Relaxed structures from a DFT study of interstitial Mo in LiTaO3 (R3c)

They can include metastable forms and reference structures, such as a clean host or a free molecule. Learned potentials proposed many of the starting structures, and made any amorphous part.

A periodic cell (Li16MoO48Ta16, charge +4), relaxed in r2SCAN:
81
Lattice="5.1374 -8.8982 0 -5.1374 -8.8982 0 -5.1374 -2.9661 -9.201" pbc="T T T"
Li -7.667 -16.271 -9.193
Li -2.628 -16.301 -9.196
Li -5.12 -11.916 -9.192
Ta -7.645 -10.362 -8.518
Ta -2.623 -10.338 -8.515
Ta -5.155 -6.004 -8.519
Ta -5.14 -14.83 -8.365
O -4.234 -19.406 -7.58
O -1.628 -11.755 -7.578
O -4.418 -4.432 -7.581
O -4.12 -16.158 -7.47
O -6.797 -15.048 -7.469
O -1.613 -15.031 -7.482
O -4.493 -13.286 -7.471
O -6.727 -11.68 -7.484
O -4.235 -10.583 -7.518
O -1.936 -8.882 -7.49
O -7.046 -8.844 -7.515
O -4.134 -7.274 -7.516
Li -5.15 -17.734 -6.928
Li -7.651 -13.365 -6.925
Li -2.609 -13.387 -6.929
Li -5.137 -8.898 -6.828
Ta 0.003 -11.87 -6.574
Ta -2.533 -16.375 -6.191
Ta -5.114 -11.807 -6.19
Ta -2.638 -7.424 -6.19
O -3.575 -17.641 -5.186
O -3.214 -14.788 -5.217
O -6.139 -13.189 -5.216
O -0.981 -13.181 -5.191
O -3.497 -12.069 -5.177
O -0.655 -10.36 -5.186
O -5.767 -10.319 -5.201
O -3.592 -8.736 -5.201
O -6.058 -7.639 -5.195
O -0.928 -7.619 -5.211
O -3.217 -5.883 -5.189
O -3.511 -3.154 -5.192
Li -5.137 -14.828 -4.715
Li -7.618 -10.318 -4.567
Li -2.673 -10.341 -4.568
Li -5.123 -6.035 -4.574
Mo -0.005 -11.863 -4.088
Ta -2.698 -13.459 -3.908
Ta -5.141 -8.897 -3.852
Ta -0.035 -8.734 -3.903
Ta -2.416 -4.504 -3.906
O 0.847 -13.362 -3.015
O -1.723 -11.852 -3.013
O 0.869 -10.38 -3.009
O -1.668 -18.049 -2.922
O -1.58 -14.639 -2.899
O -4.266 -13.533 -2.89
O -4.085 -10.214 -2.921
O -1.615 -9.108 -2.895
O -4.518 -7.323 -2.929
O 0.691 -7.336 -2.892
O -1.564 -5.824 -2.889
O -1.947 -2.941 -2.907
Li -5.124 -11.811 -2.284
Li 2.605 -7.451 -2.277
Li -2.622 -7.42 -2.281
Li 0.002 -11.855 -1.702
Ta -0.03 -14.835 -1.555
Ta -2.56 -10.36 -1.553
Ta 2.581 -10.405 -1.553
Ta -0.001 -5.934 -1.542
O -3.58 -11.722 -0.669
O 1.91 -8.839 -0.671
O -3.476 -6.137 -0.666
O -1.018 -16.14 -0.628
O -0.605 -13.296 -0.572
O 1.543 -11.677 -0.57
O -0.94 -10.622 -0.565
O -3.2 -8.856 -0.617
O -0.978 -7.279 -0.599
O 1.647 -6.102 -0.594
O -0.682 -4.415 -0.602
O -0.935 -1.704 -0.617
Li -5.14 -8.898 -0.321

A periodic cell (Li16MoO48Ta16, charge +4, atomic moments summing to 1.9 μB), relaxed in r2SCAN:
81
Lattice="5.1374 -8.8982 0 -5.1374 -8.8982 0 -5.1374 -2.9661 -9.201" pbc="T T T"
Li -7.664 -16.26 -9.191
Li -2.627 -16.292 -9.193
Li -5.114 -11.901 -9.185
Ta -7.63 -10.349 -8.537
Ta -2.628 -10.305 -8.528
Ta -5.165 -6.024 -8.548
Ta -5.135 -14.823 -8.33
O -4.235 -19.414 -7.588
O -1.614 -11.749 -7.6
O -4.384 -4.438 -7.601
O -1.607 -15.029 -7.486
O -6.719 -11.66 -7.489
O -4.227 -10.57 -7.513
O -1.935 -8.867 -7.488
O -7.042 -8.835 -7.52
O -4.13 -7.263 -7.518
O -4.126 -16.161 -7.445
O -6.791 -15.03 -7.438
O -4.49 -13.278 -7.437
Li -5.157 -17.747 -6.907
Li -2.599 -13.379 -6.939
Li -7.63 -13.346 -6.916
Li -5.129 -8.884 -6.827
Ta 0.015 -11.904 -6.646
Ta -2.523 -16.378 -6.188
Ta -5.118 -11.782 -6.178
Ta -2.637 -7.412 -6.176
O -3.555 -17.636 -5.172
O -3.217 -14.782 -5.231
O -6.167 -13.153 -5.217
O -0.976 -13.135 -5.234
O -3.505 -12.038 -5.158
O -0.596 -10.398 -5.198
O -5.777 -10.297 -5.195
O -3.589 -8.73 -5.197
O -6.05 -7.618 -5.191
O -0.933 -7.633 -5.202
O -3.226 -5.878 -5.178
O -3.584 -3.135 -5.192
Li -5.16 -14.818 -4.782
Li -7.641 -10.338 -4.568
Li -2.651 -10.32 -4.575
Li -5.139 -5.98 -4.599
Mo -0.052 -11.824 -3.964
Ta -2.689 -13.453 -3.942
Ta -0.014 -8.753 -3.894
Ta -2.452 -4.471 -3.907
Ta -5.134 -8.879 -3.845
O 0.852 -13.351 -2.95
O -1.643 -18.02 -2.891
O -1.573 -14.617 -2.912
O -4.255 -13.525 -2.904
O -1.744 -11.858 -2.944
O 0.916 -10.308 -2.919
O -4.083 -10.195 -2.908
O -1.608 -9.125 -2.906
O -4.513 -7.312 -2.914
O 0.693 -7.331 -2.897
O -1.576 -5.795 -2.898
O -1.953 -2.92 -2.909
Li -2.523 -16.324 -2.286
Li -5.124 -11.8 -2.31
Li -2.61 -7.417 -2.305
Ta -0.022 -14.805 -1.557
Li 0.049 -11.821 -1.617
Ta -0.001 -5.925 -1.584
Ta -2.555 -10.359 -1.539
Ta 2.575 -10.382 -1.548
O -3.574 -11.726 -0.669
O 1.917 -8.816 -0.655
O -3.476 -6.125 -0.655
O -1.021 -16.11 -0.629
O -3.198 -8.842 -0.616
O -0.977 -7.268 -0.618
O 1.638 -6.086 -0.6
O -0.688 -4.414 -0.615
O -0.92 -1.699 -0.615
O -0.597 -13.279 -0.546
O 1.564 -11.65 -0.522
O -0.942 -10.607 -0.532
Li -5.146 -8.875 -0.447

A periodic cell (Li16MoO48Ta16, charge +2, atomic moments summing to 1.8 μB), relaxed in r2SCAN:
81
Lattice="5.1374 -8.8982 0 -5.1374 -8.8982 0 -5.1374 -2.9661 -9.201" pbc="T T T"
Li -2.601 -16.303 -9.193
Li -5.149 -11.891 -9.176
Li -2.564 -7.407 -9.182
Ta -7.662 -10.369 -8.515
Ta -2.629 -10.346 -8.509
Ta -5.167 -5.993 -8.512
Ta -5.154 -14.831 -8.348
O -4.234 -19.418 -7.594
O -1.643 -11.744 -7.587
O -4.442 -4.441 -7.591
O -4.156 -16.174 -7.457
O -1.646 -15.056 -7.505
O -6.813 -15.021 -7.455
O -4.482 -13.295 -7.464
O -6.709 -11.687 -7.506
O -4.246 -10.581 -7.516
O -1.959 -8.855 -7.511
O -7.059 -8.847 -7.517
O -4.148 -7.276 -7.518
Li -2.588 -13.383 -6.901
Li -7.692 -13.332 -6.891
Li -0.04 -8.874 -6.92
Li -5.151 -8.901 -6.834
Ta -0.01 -11.871 -6.516
Ta -2.564 -16.362 -6.174
Ta -5.127 -11.832 -6.171
Ta -2.631 -7.415 -6.172
O -1.011 -13.247 -5.26
O -0.715 -10.315 -5.263
O -3.455 -3.14 -5.265
O -3.58 -17.666 -5.196
O -3.231 -14.805 -5.216
O -6.135 -13.186 -5.213
O -3.49 -12.053 -5.188
O -5.776 -10.327 -5.196
O -3.602 -8.732 -5.195
O -6.076 -7.642 -5.191
O -0.955 -7.607 -5.209
O -3.255 -5.88 -5.195
Li -7.645 -10.342 -4.573
Li -2.649 -10.336 -4.597
Li -5.157 -6.009 -4.596
Li -0.016 -5.934 -4.616
Mo -0.016 -11.867 -4.04
Ta -2.621 -13.424 -3.929
Ta -0.058 -8.832 -3.929
Ta -2.506 -4.45 -3.924
Ta -5.153 -8.899 -3.844
O -1.672 -18.022 -2.904
O -1.575 -14.655 -2.907
O -4.231 -13.557 -2.918
O 0.866 -13.456 -2.919
O -1.831 -11.834 -2.919
O 0.931 -10.308 -2.928
O -4.128 -10.223 -2.902
O -1.646 -9.121 -2.906
O -4.511 -7.351 -2.907
O 0.636 -7.37 -2.923
O -1.58 -5.777 -2.92
O -1.954 -2.925 -2.913
Li -2.594 -7.417 -2.293
Li 2.561 -7.425 -2.285
Li -0.01 -2.955 -2.287
Li -0.023 -11.876 -1.685
Ta -0.017 -14.832 -1.555
Ta -2.575 -10.389 -1.556
Ta 2.546 -10.393 -1.554
Ta -0.012 -5.938 -1.6
O -3.586 -11.737 -0.654
O 1.884 -8.839 -0.655
O -3.48 -6.126 -0.651
O -1.029 -16.14 -0.625
O -0.627 -13.303 -0.551
O 1.533 -11.687 -0.556
O -0.948 -10.619 -0.551
O -3.206 -8.855 -0.623
O -1.004 -7.268 -0.626
O 1.632 -6.127 -0.625
O -0.671 -4.411 -0.631
O -0.95 -1.709 -0.62
Li -5.146 -8.903 -0.254

A periodic cell (Li16MoO48Ta16), relaxed in r2SCAN:
81
Lattice="5.1374 -8.8982 0 -5.1374 -8.8982 0 -5.1374 -2.9661 -9.201" pbc="T T T"
Li -5.149 -11.839 -9.182
Li -7.679 -7.416 -9.184
Li -2.585 -7.44 -9.186
Ta -7.616 -10.355 -8.529
Ta -2.643 -10.315 -8.527
Ta -5.16 -6.028 -8.531
Ta -5.14 -14.83 -8.35
O -4.224 -19.415 -7.623
O -1.63 -11.743 -7.621
O -4.422 -4.447 -7.608
O -1.646 -15.087 -7.523
O -6.661 -11.68 -7.529
O -4.233 -10.575 -7.51
O -7.044 -8.848 -7.512
O -1.966 -8.824 -7.533
O -4.135 -7.276 -7.51
O -4.162 -16.181 -7.445
O -6.793 -14.995 -7.438
O -4.451 -13.309 -7.447
Li -2.548 -13.385 -6.89
Li -7.672 -13.306 -6.885
Li -0.048 -8.885 -6.9
Li -5.137 -8.896 -6.821
Ta 0.002 -11.871 -6.544
Ta -2.58 -16.343 -6.148
Ta -5.107 -11.86 -6.144
Ta -2.595 -7.393 -6.144
O -0.825 -10.336 -5.352
O -3.389 -3.017 -5.354
O -0.94 -13.334 -5.344
O -3.583 -17.697 -5.204
O -3.2 -14.804 -5.22
O -6.137 -13.16 -5.223
O -3.438 -12.044 -5.199
O -5.74 -10.326 -5.185
O -3.598 -8.704 -5.182
O -6.079 -7.656 -5.179
O -0.952 -7.636 -5.217
O -3.258 -5.846 -5.202
Li -5.143 -14.825 -4.609
Li -7.607 -10.323 -4.577
Li -2.666 -10.323 -4.586
Li -5.138 -6.034 -4.591
Mo 0.007 -11.864 -4.072
Ta -0.071 -9.036 -3.96
Ta -2.659 -4.314 -3.955
Ta -2.43 -13.346 -3.949
Ta -5.141 -8.898 -3.827
O -1.659 -18 -2.888
O -1.549 -14.689 -2.91
O -4.154 -13.569 -2.935
O 0.806 -13.476 -2.854
O -1.801 -11.768 -2.858
O 1 -10.359 -2.861
O -4.129 -10.23 -2.891
O -1.674 -9.124 -2.909
O -4.485 -7.355 -2.892
O 0.596 -7.434 -2.927
O -1.6 -5.7 -2.923
O -1.912 -2.887 -2.916
Li -5.116 -11.902 -2.305
Li -2.544 -7.373 -2.311
Li 2.517 -7.413 -2.294
Ta -0.008 -5.941 -1.77
Li -0.006 -11.863 -1.698
Ta -0.006 -14.831 -1.532
Ta -2.565 -10.374 -1.535
Ta 2.57 -10.393 -1.531
O -1.023 -7.245 -0.654
O -1.022 -16.153 -0.62
O -3.551 -11.741 -0.641
O 1.882 -8.855 -0.641
O -3.215 -8.843 -0.614
O 1.631 -6.162 -0.647
O -3.476 -6.099 -0.631
O -0.62 -4.407 -0.645
O -0.917 -1.702 -0.608
O -0.642 -13.298 -0.531
O 1.56 -11.705 -0.533
O -0.924 -10.594 -0.53
Li -5.142 -8.892 -0.182

A periodic cell (Li16MoO48Ta16, charge +6), relaxed in r2SCAN:
81
Lattice="5.1374 -8.8982 0 -5.1374 -8.8982 0 -5.1374 -2.9661 -9.201" pbc="T T T"
Li -7.648 -7.473 -9.195
Ta -7.711 -10.387 -8.74
Ta -5.186 -14.934 -8.422
Ta -2.627 -10.299 -8.424
Ta -5.037 -5.925 -8.42
O -4.142 -19.548 -7.494
O -1.618 -15.041 -7.456
O -4.503 -13.334 -7.461
O -1.58 -11.684 -7.462
O -6.685 -11.616 -7.503
O -7.151 -8.892 -7.494
O -4.186 -16.182 -7.372
O -6.818 -15.026 -7.437
O -4.206 -10.537 -7.366
O -1.897 -8.835 -7.439
O -4.131 -7.292 -7.441
O -4.445 -4.438 -7.372
Li -5.122 -17.865 -7.02
Li -7.656 -13.3 -7.039
Li -5.201 -8.878 -7.039
Li -2.568 -13.35 -6.794
Li -7.7 -10.382 -6.397
Ta -2.476 -16.236 -6.25
Ta -5.11 -11.995 -6.261
Ta -0.121 -11.829 -6.253
Ta -2.571 -7.421 -6.196
O -3.183 -14.817 -5.178
O -6.208 -13.145 -5.167
O -0.999 -13.146 -5.178
O -3.537 -12.094 -5.173
O -0.568 -10.3 -5.17
O -3.538 -8.777 -5.154
O -6.065 -7.703 -5.162
O -3.266 -5.903 -5.156
O -3.37 -17.896 -5.064
O -6.109 -10.386 -5.074
O -0.916 -7.578 -5.147
O -3.376 -2.881 -5.068
Li -5.079 -14.777 -4.579
Li -0.079 -14.806 -4.585
Li -2.553 -10.462 -4.585
Mo 2.568 -10.391 -4.076
Ta -2.571 -13.351 -3.872
Ta -4.968 -8.833 -3.864
Ta -0.147 -8.787 -3.86
Ta -2.596 -4.639 -3.87
O -1.552 -14.672 -2.895
O -4.221 -13.569 -2.891
O 0.917 -13.525 -2.882
O -1.932 -11.811 -2.895
O -4.162 -10.247 -2.884
O -1.662 -9.098 -2.854
O -4.474 -7.368 -2.856
O 0.685 -7.386 -2.887
O -1.563 -5.798 -2.869
O -1.663 -18.092 -2.843
O 1.076 -10.201 -2.838
O -1.988 -2.872 -2.846
Li -0.031 -11.888 -2.259
Li -2.566 -7.416 -2.317
Li 2.57 -7.377 -2.254
Li 0.033 -2.981 -2.251
Ta -0.073 -14.816 -1.564
Ta -2.55 -10.459 -1.563
Ta 0.048 -5.881 -1.562
Ta 2.563 -10.386 -1.208
O -0.98 -7.269 -0.651
O -1.044 -16.137 -0.574
O -0.929 -10.633 -0.56
O -3.241 -8.877 -0.645
O -3.501 -6.109 -0.641
O -0.61 -4.389 -0.566
O -0.668 -13.303 -0.548
O 1.597 -11.774 -0.456
O -3.57 -11.726 -0.549
O 1.848 -8.855 -0.453
O 1.653 -6.128 -0.544
O -0.886 -1.634 -0.456
Li 0.015 -17.719 -0.002
Li -2.575 -13.348 -0.024
Li -0.086 -8.922 -0.003

A periodic cell (Li16MoO48Ta16, charge +1, atomic moments summing to 0.9 μB), relaxed in r2SCAN:
81
Lattice="5.1374 -8.8982 0 -5.1374 -8.8982 0 -5.1374 -2.9661 -9.201" pbc="T T T"
Li -5.152 -11.875 -9.181
Li -7.705 -7.418 -9.196
Li -2.575 -7.429 -9.174
Ta -7.658 -10.365 -8.519
Ta -2.646 -10.318 -8.511
Ta -5.161 -6.032 -8.526
Ta -5.153 -14.833 -8.35
O -4.246 -19.41 -7.609
O -1.646 -11.746 -7.612
O -4.454 -4.451 -7.588
O -1.646 -15.076 -7.504
O -4.478 -13.299 -7.456
O -6.706 -11.687 -7.513
O -4.249 -10.578 -7.513
O -7.055 -8.852 -7.516
O -1.969 -8.83 -7.53
O -4.142 -7.279 -7.506
O -4.161 -16.176 -7.448
O -6.81 -15.006 -7.45
Li -2.576 -13.381 -6.904
Li -0.066 -8.872 -6.907
Li -2.57 -4.431 -6.88
Li -5.136 -8.898 -6.83
Ta -0.017 -11.867 -6.535
Ta -2.569 -16.361 -6.168
Ta -5.137 -11.85 -6.157
Ta -2.61 -7.392 -6.14
O -0.986 -13.236 -5.253
O -0.839 -10.319 -5.343
O -3.433 -3.1 -5.323
O -3.58 -17.7 -5.212
O -3.221 -14.807 -5.215
O -6.141 -13.172 -5.208
O -3.487 -12.058 -5.19
O -5.766 -10.322 -5.191
O -3.606 -8.714 -5.187
O -6.087 -7.643 -5.178
O -0.955 -7.624 -5.218
O -3.258 -5.856 -5.191
Li -7.623 -10.334 -4.556
Li -2.679 -10.335 -4.606
Li -5.156 -5.991 -4.598
Li -0.039 -5.958 -4.599
Mo 0.02 -11.779 -4.053
Ta -0.062 -8.993 -3.971
Ta -2.596 -13.408 -3.927
Ta -2.588 -4.353 -3.918
Ta -5.147 -8.899 -3.836
O -1.656 -18.003 -2.88
O -1.586 -14.667 -2.905
O -4.213 -13.556 -2.931
O 0.812 -13.456 -2.906
O -1.805 -11.838 -2.916
O 1.008 -10.327 -2.852
O -4.126 -10.232 -2.901
O -1.659 -9.142 -2.911
O 0.598 -7.402 -2.926
O -4.502 -7.349 -2.899
O -1.606 -5.723 -2.91
O -1.915 -2.891 -2.905
Li -2.574 -7.408 -2.318
Li 2.521 -7.428 -2.287
Li 0.001 -2.977 -2.27
Li 0.019 -11.879 -1.69
Ta -0.03 -5.99 -1.688
Ta -0.02 -14.83 -1.553
Ta -2.563 -10.388 -1.556
Ta 2.568 -10.38 -1.515
O -1.035 -16.139 -0.627
O -3.561 -11.745 -0.649
O -0.929 -10.614 -0.553
O -3.21 -8.866 -0.616
O 1.877 -8.841 -0.64
O -1.028 -7.274 -0.64
O -3.487 -6.122 -0.643
O 1.619 -6.142 -0.638
O -0.64 -4.422 -0.636
O -0.914 -1.708 -0.608
O -0.629 -13.3 -0.543
O 1.56 -11.697 -0.528
Li -5.148 -8.896 -0.229

A periodic cell (Li16MoO48Ta16, charge +3, atomic moments summing to 0.9 μB), relaxed in r2SCAN:
81
Lattice="5.1374 -8.8982 0 -5.1374 -8.8982 0 -5.1374 -2.9661 -9.201" pbc="T T T"
Li -7.674 -16.285 -9.191
Li -2.612 -16.305 -9.197
Li -5.125 -11.9 -9.193
Ta -7.663 -10.371 -8.517
Ta -2.614 -10.338 -8.512
Ta -5.155 -6 -8.522
Ta -5.138 -14.834 -8.363
O -4.231 -19.436 -7.588
O -1.633 -11.75 -7.578
O -4.413 -4.448 -7.58
O -4.133 -16.173 -7.468
O -6.796 -15.037 -7.467
O -1.623 -15.042 -7.497
O -4.489 -13.291 -7.465
O -6.717 -11.683 -7.497
O -4.234 -10.58 -7.519
O -1.934 -8.87 -7.497
O -7.049 -8.848 -7.522
O -4.133 -7.274 -7.52
Li -5.152 -17.771 -6.912
Li -7.66 -13.353 -6.909
Li -2.598 -13.387 -6.926
Li -5.134 -8.895 -6.841
Ta -0.009 -11.901 -6.534
Ta -2.536 -16.376 -6.192
Ta -5.122 -11.811 -6.187
Ta -2.623 -7.417 -6.182
O -3.562 -17.644 -5.186
O -3.236 -14.8 -5.228
O -6.147 -13.179 -5.215
O -1.011 -13.232 -5.236
O -3.501 -12.059 -5.18
O -5.771 -10.316 -5.203
O -0.634 -10.327 -5.228
O -3.586 -8.734 -5.203
O -6.058 -7.635 -5.199
O -0.933 -7.612 -5.203
O -3.222 -5.878 -5.196
O -3.501 -3.131 -5.203
Li -5.153 -14.828 -4.691
Li -7.63 -10.33 -4.56
Li -2.658 -10.339 -4.58
Li -5.13 -6.006 -4.592
Mo -0.035 -11.839 -4.062
Ta -2.671 -13.457 -3.933
Ta -5.135 -8.894 -3.853
Ta -0.023 -8.78 -3.897
Ta -2.457 -4.476 -3.903
O 0.851 -13.394 -2.979
O -1.762 -11.859 -2.976
O -1.649 -18.03 -2.908
O -1.584 -14.65 -2.904
O -4.253 -13.544 -2.909
O 0.932 -10.309 -2.948
O -4.091 -10.218 -2.921
O -1.622 -9.123 -2.908
O -4.507 -7.329 -2.926
O 0.676 -7.342 -2.903
O -1.577 -5.801 -2.896
O -1.94 -2.933 -2.903
Li -5.124 -11.827 -2.286
Li -2.604 -7.422 -2.283
Li 2.595 -7.44 -2.273
Li 0.025 -11.847 -1.696
Ta -0.021 -14.823 -1.569
Ta -2.557 -10.378 -1.559
Ta 2.57 -10.392 -1.558
Ta -0.003 -5.936 -1.566
O -3.573 -11.732 -0.667
O 1.913 -8.831 -0.66
O -3.479 -6.136 -0.66
O -1.015 -16.128 -0.628
O -0.607 -13.292 -0.57
O 1.555 -11.674 -0.554
O -0.936 -10.617 -0.562
O -3.197 -8.863 -0.626
O -0.988 -7.274 -0.615
O 1.642 -6.109 -0.603
O -0.673 -4.414 -0.615
O -0.928 -1.703 -0.619
Li -5.14 -8.893 -0.296

A periodic cell (Li16MoO48Ta16, charge +3, atomic moments summing to 2.8 μB), relaxed in r2SCAN:
81
Lattice="5.1374 -8.8982 0 -5.1374 -8.8982 0 -5.1374 -2.9661 -9.201" pbc="T T T"
Li -7.676 -16.28 -9.187
Li -2.615 -16.305 -9.191
Li -5.124 -11.906 -9.189
Ta -7.63 -10.369 -8.541
Ta -2.626 -10.319 -8.538
Ta -5.17 -6.018 -8.543
Ta -5.141 -14.832 -8.336
O -4.238 -19.416 -7.61
O -1.62 -11.754 -7.605
O -4.421 -4.429 -7.603
O -1.623 -15.045 -7.499
O -4.48 -13.29 -7.451
O -6.712 -11.68 -7.5
O -4.228 -10.58 -7.522
O -1.943 -8.866 -7.505
O -7.049 -8.847 -7.525
O -4.139 -7.27 -7.52
O -4.135 -16.169 -7.446
O -6.802 -15.031 -7.449
Li -2.589 -13.385 -6.913
Li -7.664 -13.347 -6.903
Li -0.024 -8.865 -6.905
Li -5.137 -8.898 -6.834
Ta 0.003 -11.869 -6.611
Ta -2.535 -16.373 -6.18
Ta -5.117 -11.81 -6.178
Ta -2.634 -7.423 -6.178
O -3.558 -17.652 -5.186
O -3.199 -14.787 -5.221
O -6.147 -13.176 -5.218
O -0.967 -13.162 -5.244
O -3.496 -12.051 -5.179
O -0.645 -10.377 -5.243
O -5.776 -10.316 -5.203
O -3.589 -8.743 -5.201
O -6.052 -7.632 -5.197
O -0.936 -7.63 -5.213
O -3.234 -5.89 -5.19
O -3.532 -3.148 -5.243
Li -5.138 -14.831 -4.693
Li -7.647 -10.351 -4.581
Li -2.633 -10.345 -4.582
Li -5.14 -5.993 -4.594
Mo -0.005 -11.86 -3.958
Ta -2.638 -13.423 -3.922
Ta -0.033 -8.81 -3.918
Ta -2.479 -4.467 -3.918
Ta -5.142 -8.898 -3.846
O -1.655 -18.028 -2.903
O -1.563 -14.635 -2.911
O -4.239 -13.542 -2.918
O 0.885 -13.452 -2.913
O -1.823 -11.836 -2.914
O 0.932 -10.301 -2.907
O -4.108 -10.212 -2.904
O -1.622 -9.126 -2.911
O 0.667 -7.356 -2.921
O -4.511 -7.345 -2.908
O -1.571 -5.796 -2.916
O -1.956 -2.927 -2.917
Li -2.541 -16.332 -2.296
Li -5.134 -11.828 -2.303
Li -2.602 -7.426 -2.299
Ta -0.007 -14.822 -1.558
Li 0.011 -11.858 -1.624
Ta -2.559 -10.39 -1.557
Ta 2.559 -10.39 -1.554
Ta -0.002 -5.937 -1.611
O -3.583 -11.733 -0.656
O 1.904 -8.829 -0.658
O -3.466 -6.134 -0.654
O -1.022 -16.136 -0.632
O -3.19 -8.85 -0.629
O -0.976 -7.272 -0.626
O 1.639 -6.105 -0.621
O -0.675 -4.422 -0.628
O -0.933 -1.71 -0.622
O -0.606 -13.302 -0.54
O 1.554 -11.672 -0.534
O -0.946 -10.618 -0.534
Li -5.137 -8.895 -0.384

A periodic cell (Li16MoO48Ta16, charge +5, atomic moments summing to 0.9 μB), relaxed in r2SCAN:
81
Lattice="5.1374 -8.8982 0 -5.1374 -8.8982 0 -5.1374 -2.9661 -9.201" pbc="T T T"
Ta -7.617 -10.352 -8.537
Ta -2.642 -10.317 -8.535
Ta -5.161 -6.033 -8.54
Ta -5.14 -14.83 -8.329
O -4.237 -19.388 -7.575
O -1.643 -11.768 -7.577
O -4.396 -4.443 -7.576
O -1.6 -15.038 -7.472
O -6.727 -11.666 -7.476
O -4.235 -10.579 -7.512
O -1.947 -8.889 -7.48
O -7.04 -8.845 -7.51
O -4.136 -7.279 -7.512
O -4.123 -16.158 -7.433
O -6.794 -15.046 -7.431
O -4.492 -13.29 -7.432
Li -5.173 -17.727 -6.978
Li -2.606 -13.41 -6.978
Li -7.629 -13.348 -6.973
Li -5.136 -8.897 -6.823
Ta 0.003 -11.873 -6.688
Ta -2.522 -16.392 -6.187
Ta -5.104 -11.786 -6.186
Ta -2.659 -7.423 -6.185
O -3.557 -17.648 -5.155
O -3.197 -14.786 -5.217
O -6.152 -13.174 -5.217
O -0.945 -13.106 -5.178
O -0.61 -10.432 -5.169
O -5.775 -10.314 -5.19
O -3.591 -8.744 -5.189
O -6.052 -7.633 -5.183
O -0.935 -7.637 -5.211
O -3.233 -5.895 -5.159
O -3.597 -3.159 -5.177
O -3.502 -12.05 -5.144
Li -5.139 -14.827 -4.856
Li -7.628 -10.341 -4.585
Li -2.65 -10.331 -4.582
Li -5.142 -6.017 -4.589
Mo -0.008 -11.861 -3.977
Ta -2.704 -13.465 -3.925
Ta -5.141 -8.895 -3.851
Ta -0.033 -8.727 -3.919
Ta -2.41 -4.506 -3.923
O 0.837 -13.328 -2.978
O -1.69 -11.863 -2.973
O 0.846 -10.404 -2.969
O -1.654 -18.051 -2.888
O -1.568 -14.62 -2.9
O -4.258 -13.528 -2.886
O -4.088 -10.201 -2.89
O -1.604 -9.132 -2.899
O -4.527 -7.331 -2.898
O 0.693 -7.348 -2.888
O -1.572 -5.82 -2.889
O -1.972 -2.939 -2.909
Li -2.534 -16.353 -2.304
Li -5.117 -11.81 -2.321
Li -2.622 -7.417 -2.311
Li 0.008 -11.853 -1.616
Ta -0.002 -5.934 -1.572
Ta -0.038 -14.834 -1.538
Ta -2.556 -10.351 -1.535
Ta 2.586 -10.412 -1.534
O -3.579 -11.724 -0.661
O 1.908 -8.84 -0.662
O -3.477 -6.136 -0.656
O -1.02 -16.141 -0.615
Li -5.14 -8.897 -0.63
O -3.199 -8.854 -0.6
O -0.971 -7.282 -0.607
O 1.643 -6.095 -0.599
O -0.69 -4.426 -0.604
O -0.932 -1.706 -0.6
O -0.601 -13.302 -0.535
O 1.549 -11.67 -0.531
O -0.948 -10.622 -0.526
Li -2.531 -13.298 -0.007
Li 2.503 -13.337 -0.008
Li 0.021 -8.952 -0.009

A periodic cell (Li16MoO48Ta16, charge +6), relaxed in r2SCAN:
81
Lattice="5.1374 -8.8982 0 -5.1374 -8.8982 0 -5.1374 -2.9661 -9.201" pbc="T T T"
Li -5.128 -11.836 -9.119
Ta -5.118 -5.918 -9.038
Ta -5.174 -14.7 -8.474
Ta -7.585 -10.359 -8.483
Ta -2.62 -10.445 -8.472
O -4.186 -19.479 -7.511
Li -5.13 -17.758 -7.481
O -4.106 -16.093 -7.509
O -1.475 -14.987 -7.458
O -4.49 -13.244 -7.47
O -6.673 -11.673 -7.464
O -4.218 -10.568 -7.463
O -1.948 -8.817 -7.52
O -4.215 -7.098 -7.466
O -4.542 -4.524 -7.454
O -6.774 -14.978 -7.417
O -1.579 -11.692 -7.415
O -7.024 -8.823 -7.438
Li -2.655 -13.283 -6.874
Li -7.618 -13.249 -6.862
Li -5.109 -8.951 -6.888
Ta -2.744 -16.358 -6.22
Ta 0.05 -11.632 -6.226
Ta -2.406 -7.517 -6.217
Mo -5.131 -5.893 -6.234
Ta -5.129 -11.831 -6.134
O -5.939 -7.314 -5.266
O -3.509 -5.918 -5.255
O -3.54 -17.659 -5.161
O -3.127 -14.773 -5.204
O -0.793 -13.395 -5.248
O -6.187 -13.134 -5.172
O -3.477 -12.101 -5.164
O -5.728 -10.261 -5.174
O -0.678 -10.297 -5.159
O -3.565 -8.644 -5.193
O -0.874 -7.562 -5.163
O -3.531 -3.195 -5.198
Li -5.15 -14.747 -4.617
Li -7.639 -10.363 -4.604
Li -2.592 -10.396 -4.607
Ta 0.016 -8.871 -3.865
Li 0.018 -14.786 -3.85
Ta -2.6 -13.352 -3.803
Ta -5.08 -8.883 -3.805
Ta -2.564 -4.368 -3.802
Li -5.122 -11.824 -3
O -1.888 -11.784 -2.954
O -1.555 -5.762 -2.952
O -1.643 -17.963 -2.936
O -4.212 -13.537 -2.883
O -4.103 -10.189 -2.894
O 0.986 -10.216 -2.891
O -1.633 -9.034 -2.893
O 0.702 -7.361 -2.894
O -1.916 -2.88 -2.884
O -1.539 -14.603 -2.807
O 0.963 -13.555 -2.802
O -4.522 -7.343 -2.81
Li -2.5 -16.273 -2.287
Li -0.003 -11.881 -2.309
Li -2.592 -7.34 -2.304
Ta -2.472 -10.287 -1.633
Ta 2.483 -10.318 -1.619
Ta 0.033 -6.015 -1.633
Ta 0.005 -14.8 -1.408
O -3.463 -11.756 -0.678
O -0.748 -4.425 -0.668
O -0.889 -1.549 -0.662
O 1.599 -11.63 -0.555
O -0.884 -10.545 -0.6
O -3.164 -8.867 -0.562
O 1.91 -8.81 -0.595
O -0.992 -7.262 -0.605
O 1.602 -6.12 -0.554
O -0.996 -16.121 -0.488
O -0.629 -13.275 -0.48
O -3.487 -6.116 -0.486
Li -5.074 -8.793 -0.116
Li -2.514 -13.401 -0.024
Li 2.49 -13.315 -0.05
